Relaxed structures: Cs3IrF6

One point defect at a time was put into Cs3IrF6: Cs vacancy (9-fold site); F interstitial; O interstitial. The perfect cell has 30 atoms. Its lattice was held, and the atoms relaxed.

Cs3IrF6 (C2/m), relaxed in r2SCAN:
{"group": "C2/m", "cell": {"a": 11.374, "b": 6.5, "c": 6.988, "beta": 123.34}, "sites": [["Cs", "2a", 0, 0, 0], ["Cs", "4i", 0.2374, 0, 0.7315], ["F", "4i", 0.2013, 0.5, 0.7741], ["F", "8j", 0.0433, 0.2823, 0.3412], ["Ir", "2d", 0, 0.5, 0.5]]}

A neutral Cs vacancy (9-fold site) in Cs3IrF6 (C2/m), 30-atom cell, spin-polarized, relaxed in r2SCAN:
29
Lattice="-3.8403 0 5.8386 7.5336 0 5.8376 5.687 9.7502 -0.0005" pbc="T T T"
Cs 1.567 3.766 1.36
F 4.387 4.972 1.629
F 4.623 7.702 1.772
F 2.457 1.383 2.858
Ir 3.684 6.343 2.925
F 8.144 8.367 2.858
F -0.397 3.639 4.075
F 2.77 4.953 4.062
F 5.29 6.111 4.074
F 2.964 7.681 4.246
Cs 5.764 3.303 4.674
F 3.926 0 4.791
Cs 1.664 2.335 5.618
Cs 7.351 7.415 5.617
Cs -3.029 0 6.455
F -0.049 0 6.606
Cs 3.414 5.984 7.199
F 6.234 4.778 7.467
F 6.47 2.048 7.61
F 3.929 3.135 7.579
F 9.616 6.615 7.578
Cs 4.209 0 7.93
F 1.445 1.352 8.476
F 7.132 8.399 8.476
Ir 0.024 0 8.613
Ir 5.531 3.407 8.763
F 4.617 4.797 9.9
F 4.811 2.069 10.085
Cs 7.61 6.447 10.512

A neutral Cs vacancy (9-fold site) in Cs3IrF6 (C2/m), 30-atom cell, spin-polarized, relaxed in PBEsol:
29
Lattice="-3.7991 0 5.8302 7.4525 0 5.8292 5.6258 9.6332 -0.0005" pbc="T T T"
Cs 1.549 3.739 1.42
F 4.345 4.924 1.61
F 4.591 7.631 1.762
F 2.393 1.381 2.863
Ir 3.648 6.283 2.908
F 8.019 8.252 2.863
F 2.729 4.908 4.04
F -0.389 3.596 4.068
F 5.237 6.037 4.068
F 2.934 7.612 4.228
Cs 5.72 3.248 4.674
F 3.842 0 4.788
Cs 1.637 2.275 5.605
Cs 7.263 7.358 5.604
Cs -2.95 0 6.463
F -0.035 0 6.598
Cs 3.375 5.895 7.25
F 6.171 4.709 7.44
F 3.896 3.074 7.538
F 9.522 6.559 7.537
F 6.418 2.002 7.591
Cs 4.16 0 7.926
F 1.431 1.353 8.469
F 7.057 8.28 8.469
Ir 0.008 0 8.607
Ir 5.475 3.35 8.738
F 4.555 4.726 9.869
F 4.761 2.021 10.058
Cs 7.547 6.385 10.504

A neutral F interstitial in Cs3IrF6 (C2/m), 30-atom cell, spin-polarized, relaxed in r2SCAN:
{"group": "C2/m", "cell": {"a": 11.374, "b": 19.5, "c": 6.988, "beta": 123.34}, "sites": [["Cs", "2a", 0, 0, 0], ["Cs", "4g", 0, 0.3582, 0], ["Cs", "4i", 0.2158, 0, 0.6963], ["Cs", "8j", 0.2368, 0.1776, 0.2307], ["F", "2b", 0, 0.5, 0], ["F", "4i", 0.1855, 0.5, 0.8031], ["F", "8j", 0.0161, 0.2448, 0.3084], ["F", "8j", 0.0162, 0.102, 0.3056], ["F", "8j", 0.0883, 0.4273, 0.4296], ["F", "8j", 0.2079, 0.1722, 0.7338], ["Ir", "2d", 0, 0.5, 0.5], ["Ir", "4h", 0, 0.1731, 0.5]]}

A neutral F interstitial in Cs3IrF6 (C2/m), 30-atom cell, spin-polarized, relaxed in PBEsol:
{"group": "C2/m", "cell": {"a": 11.252, "b": 19.266, "c": 6.959, "beta": 123.09}, "sites": [["Cs", "2a", 0, 0, 0], ["Cs", "4g", 0, 0.3581, 0], ["Cs", "4i", 0.2183, 0, 0.7004], ["Cs", "8j", 0.2422, 0.1769, 0.2371], ["F", "2b", 0, 0.5, 0], ["F", "4i", 0.1882, 0.5, 0.8009], ["F", "8j", 0.0241, 0.1012, 0.3143], ["F", "8j", 0.0245, 0.2448, 0.3174], ["F", "8j", 0.0874, 0.4258, 0.4254], ["F", "8j", 0.2057, 0.1719, 0.7489], ["Ir", "2d", 0, 0.5, 0.5], ["Ir", "4h", 0, 0.1727, 0.5]]}

A neutral O interstitial in Cs3IrF6 (C2/m), 30-atom cell, spin-polarized, relaxed in r2SCAN:
31
Lattice="-3.8403 0 5.8386 7.5336 0 5.8376 5.687 9.7502 -0.0005" pbc="T T T"
Cs 1.777 3.666 1.478
F 4.635 5.03 1.748
F 4.719 7.847 1.728
Ir 3.852 6.467 2.946
F 2.324 1.087 3.031
F -0.198 3.46 3.773
F 8.437 8.317 3.815
Cs 5.48 9.746 4.035
F 3.001 5.083 4.149
F 5.475 6.399 4.136
F 3.053 7.882 4.156
Cs 5.818 3.407 4.457
F 4.269 0.625 4.816
Cs 1.805 2.785 5.7
F -0.717 1.631 6.107
Cs 7.422 6.928 6.1
Cs -3.161 0.162 6.194
F 5.297 8.822 7.148
F 6.338 1.963 7.437
F 6.297 4.765 7.457
Cs 3.599 6.209 7.498
F 9.787 6.597 7.562
Cs 4.062 0.002 7.705
F 3.797 3.251 7.697
O 1.152 1.18 8.158
Ir 5.554 3.35 8.688
Ir 5.768 9.705 8.839
F 7.263 8.439 8.902
F 4.732 1.912 9.846
F 4.798 4.742 9.966
Cs 7.708 6.219 10.615

A neutral O interstitial in Cs3IrF6 (C2/m), 30-atom cell, spin-polarized, relaxed in PBEsol:
31
Lattice="-3.7991 0 5.8302 7.4525 0 5.8292 5.6258 9.6332 -0.0005" pbc="T T T"
Cs 1.784 3.627 1.536
F 4.606 4.964 1.739
F 4.697 7.765 1.725
Ir 3.816 6.395 2.924
F 2.305 1.114 3.052
F -0.207 3.434 3.771
F 8.297 8.209 3.839
Cs 5.426 9.631 4.016
F 2.952 5.017 4.108
F 5.4 6.31 4.149
F 3.014 7.804 4.12
Cs 5.717 3.328 4.386
F 4.25 0.621 4.824
Cs 1.753 2.731 5.73
F -0.749 1.642 6.05
Cs 7.32 6.849 6.107
Cs -3.098 0.173 6.183
F 5.22 8.709 7.145
F 6.283 1.938 7.428
F 6.235 4.704 7.449
F 9.711 6.531 7.49
Cs 3.569 6.152 7.585
F 3.769 3.209 7.662
Cs 9.621 9.631 7.683
O 1.184 1.16 8.143
Ir 5.493 3.306 8.667
Ir 5.705 9.576 8.846
F 7.186 8.288 8.885
F 4.667 1.883 9.806
F 4.731 4.67 9.939
Cs 7.666 6.168 10.635
